Triclinic Ti3VMo4Pd4 from first principles

This crystal was modelled from VMoPd (P4/nmm) by replacing 75% of the V by Ti in an ordered pattern, then rearranging the Ti and V atoms into a pattern of space group P-1.

Method
We optimised the atoms and lattice with plane-wave r2SCAN in our DFT code, keeping the symmetry. We then ran the hybrid HSE06 (our DFT code) on the result. For comparison we relaxed it with PBEsol (our DFT code).

Computing times, on virtual CPUs of a shared AMD EPYC server
Method | k-points | One run
r2SCAN (our DFT code) | 5×5×5 | 2.2 min on 4 CPUs
r2SCAN (VASP) | 5×5×5 | not given
PBEsol (our DFT code) | 5×5×5 | 3 min on 2 CPUs
HSE06 (our DFT code) | 5×5×5 | 2.1 min on 16 CPUs
HSE12s (our DFT code) | 5×5×5 | 2.4 min on 16 CPUs
One run is the wall time to compute the 24-atom cell from scratch, at fixed geometry with those k-points, plus any analysis of its bands, orbitals and charges, which differs between methods.

HSE06 tends to make a metal's bands too wide and its moments too large, so a GGA is often nearer to measurement. The density of states is a broadened average over interpolated bands, and can be 20% or more from the value at the Fermi level itself. The k-mesh alone can make changes of about 3% in the density of states, so its trend here is hardly resolved.

Structure
data_Ti3VMo4Pd4
_symmetry_space_group_name_H-M 'P-1'
_symmetry_Int_Tables_number 2
_cell_length_a 6.301
_cell_length_b 6.301
_cell_length_c 9.739
_cell_angle_alpha 71.13
_cell_angle_beta 90
_cell_angle_gamma 89.99
loop_
_atom_site_label
_atom_site_fract_x
_atom_site_fract_y
_atom_site_fract_z
Ti1 0.126 0.2436 0.7616
Ti2 0.3761 0.2548 0.2389
Ti3 0.3756 0.7578 0.2353
V1 0.8739 0.2478 0.2527
Mo1 0.1238 0.4139 0.42
Mo2 0.3738 0.0835 0.5807
Mo3 0.6262 0.4136 0.4207
Mo4 0.1235 0.9171 0.4182
Pd1 0.1184 0.5684 0.0994
Pd2 0.6313 0.0857 0.0915
Pd3 0.6313 0.5703 0.096
Pd4 0.1185 0.0837 0.0958

Stability
At 0 K, PBEsol finds no imaginary vibration at the zone centre.

Properties
Property | r2SCAN | HSE06 | PBEsol
Formation energy (eV/atom) | −0.372 | n/a | −0.366
Volume per atom (Å³) | 15.25 | n/a | 14.91
Bulk modulus (GPa) | n/a | n/a | 208
Density of states within 0.4 eV of E_F (states/eV per atom) | 0.63 | 0.47 | 0.67

It has no band gap in r2SCAN. It has none in HSE06 or HSE12s either.